Relaxed structures: Sc3Ag4Ge2

One point defect at a time was put into Sc3Ag4Ge2: Ag-on-Sc antisite; Ag vacancy (12-fold site); N interstitial. The perfect cell has 27 atoms. Its lattice was held, and the atoms relaxed.

Sc3Ag4Ge2 (P31m), relaxed in r2SCAN:
{"group": "P31m", "cell": {"a": 6.987, "c": 3.992}, "sites": [["Ag", "1a", 0, 0, 0.0001], ["Ag", "3c", 0, 0.7393, 0.5001], ["Ge", "2b", "1/3", "2/3", 0.4999], ["Sc", "3c", 0, 0.4184, 0.9999]]}

Sc3Ag4Ge2 (P31m), relaxed in PBEsol:
{"group": "P31m", "cell": {"a": 6.928, "c": 3.946}, "sites": [["Ag", "1a", 0, 0, 0.9999], ["Ag", "3c", 0, 0.2615, 0.4999], ["Ge", "2b", "1/3", "2/3", 0.5001], ["Sc", "3c", 0, 0.5839, 0]]}

A neutral Ag-on-Sc antisite in Sc3Ag4Ge2 (P31m), 27-atom cell, relaxed in r2SCAN:
27
Lattice="6.9866 0 3.9922 -3.4933 6.0505 3.9922 -3.4933 -6.0505 3.9922" pbc="T T T"
Ag 0.897 -1.563 2.079
Ag 0.897 1.563 2.079
Sc -1.467 -2.582 3.99
Ag -0.075 0 4.047
Sc 2.875 0 4.006
Sc -1.467 2.582 3.99
Ge -3.509 -2.038 5.933
Ag 5.206 0 5.917
Ge -3.509 2.038 5.933
Ge -0.002 -4.036 6.024
Ge 3.505 -2.009 5.99
Ag 0.915 -1.586 5.995
Ag -1.897 0 6.007
Ag 0.915 1.586 5.995
Ge 3.505 2.009 5.99
Ge -0.002 4.036 6.024
Ag -0.028 0 7.944
Sc 2.921 0 7.948
Sc 2.026 -3.545 7.974
Sc -1.486 -2.513 7.987
Ag -6.806 0 7.979
Ag -3.96 0 8.032
Sc -1.486 2.513 7.987
Sc 2.026 3.545 7.974
Ag 0.895 -1.58 9.893
Ag 0.895 1.58 9.893
Ag -1.784 0 10.049

A neutral Ag-on-Sc antisite in Sc3Ag4Ge2 (P31m), 27-atom cell, relaxed in PBEsol:
27
Lattice="6.9278 0 3.9464 -3.4639 5.9997 3.9464 -3.4639 -5.9997 3.9464" pbc="T T T"
Ag 0.88 -1.57 2.065
Ag 0.88 1.57 2.065
Sc -1.457 -2.551 3.948
Sc -1.457 2.551 3.948
Ag -0.078 0 3.999
Sc 2.833 0 3.958
Ag 5.157 0 5.838
Ge -0.007 -4.019 5.949
Ge -3.488 -2.002 5.873
Ge 3.476 -1.992 5.92
Ag 0.906 -1.588 5.919
Ag -1.879 0 5.936
Ag 0.906 1.588 5.919
Ge -3.488 2.002 5.873
Ge 3.476 1.992 5.92
Ge -0.007 4.019 5.949
Ag -0.021 0 7.848
Sc 2.025 -3.535 7.882
Sc -1.463 -2.472 7.896
Ag -6.724 0 7.895
Ag -3.917 0 7.939
Sc 2.876 0 7.851
Sc -1.463 2.472 7.896
Sc 2.025 3.535 7.882
Ag 0.885 -1.574 9.779
Ag 0.885 1.574 9.779
Ag -1.76 0 9.943

A neutral Ag vacancy (12-fold site) in Sc3Ag4Ge2 (P31m), 27-atom cell, relaxed in r2SCAN:
{"group": "R3m", "cell": {"a": 12.101, "c": 11.977}, "sites": [["Ag", "3a", 0, 0, 0.3472], ["Ag", "3a", 0, 0, 0.9862], ["Ag", "9b", 0.08, 0.1599, 0.5331], ["Ag", "9b", 0.0809, 0.1618, 0.8027], ["Ag", "9b", 0.0831, 0.1661, 0.1662], ["Ge", "18c", 0.0009, 0.3337, 0.1668], ["Sc", "9b", 0.1886, 0.3772, 0.3374], ["Sc", "9b", 0.1917, 0.3835, 0.9973], ["Sc", "9b", 0.1975, 0.3949, 0.6653]]}

A neutral Ag vacancy (12-fold site) in Sc3Ag4Ge2 (P31m), 27-atom cell, relaxed in PBEsol:
26
Lattice="6.9278 0 3.9464 -3.4639 5.9997 3.9464 -3.4639 -5.9997 3.9464" pbc="T T T"
Ag -1.657 0 1.888
Sc -1.392 -2.531 3.841
Sc 2.992 0 3.841
Sc -1.392 2.531 3.841
Ag 0.069 0 4.041
Ag -2.531 -4.504 5.835
Ge 0.064 -3.994 5.844
Ge -3.387 -2.002 5.843
Ge 3.532 -1.992 5.843
Ge -3.387 2.002 5.843
Ge 3.532 1.992 5.843
Ge 0.064 3.994 5.844
Ag -2.531 4.504 5.835
Ag 0.905 -1.447 6.239
Ag -1.601 0 6.239
Ag 0.905 1.447 6.239
Sc 2.13 -3.569 7.796
Sc -4.051 0 7.796
Sc 2.13 3.569 7.796
Sc -1.432 -2.6 7.861
Sc 3.072 0 7.861
Sc -1.432 2.6 7.861
Ag 0.914 -1.462 9.413
Ag -1.619 0 9.414
Ag 0.914 1.462 9.413
Ag 0.07 0 11.585

A neutral N interstitial in Sc3Ag4Ge2 (P31m), 27-atom cell, relaxed in r2SCAN:
{"group": "R3", "cell": {"a": 12.101, "c": 11.977}, "sites": [["Ag", "9b", 0.0031, 0.33, 0.6637], ["Ag", "9b", 0.0861, 0.2471, 0.1638], ["Ag", "9b", 0.0866, 0.5071, 0.1581], ["Ag", "9b", 0.0869, 0.5078, 0.5024], ["Ge", "3a", 0, 0, 0.1654], ["Ge", "3a", 0, 0, 0.4798], ["Ge", "3a", 0, 0, 0.8474], ["Ge", "9b", 0.0002, 0.6659, 0.1641], ["N", "3a", 0, 0, 0.6623], ["Sc", "9b", 0.1899, 0.7238, 0.9951], ["Sc", "9b", 0.1904, 0.7231, 0.667], ["Sc", "9b", 0.1911, 0.1376, 0.6632]]}

A neutral N interstitial in Sc3Ag4Ge2 (P31m), 27-atom cell, relaxed in PBEsol:
{"group": "R3", "cell": {"a": 11.999, "c": 11.839}, "sites": [["Ag", "9b", 0.0031, 0.3302, 0.333], ["Ag", "9b", 0.0864, 0.2467, 0.8333], ["Ag", "9b", 0.087, 0.5077, 0.8275], ["Ag", "9b", 0.0871, 0.5083, 0.1715], ["Ge", "3a", 0, 0, 0.1501], ["Ge", "3a", 0, 0, 0.5153], ["Ge", "3a", 0, 0, 0.8343], ["Ge", "9b", 0.0003, 0.666, 0.8332], ["N", "3a", 0, 0, 0.3324], ["Sc", "9b", 0.1907, 0.7253, 0.6643], ["Sc", "9b", 0.1909, 0.7244, 0.336], ["Sc", "9b", 0.1926, 0.1375, 0.3324]]}
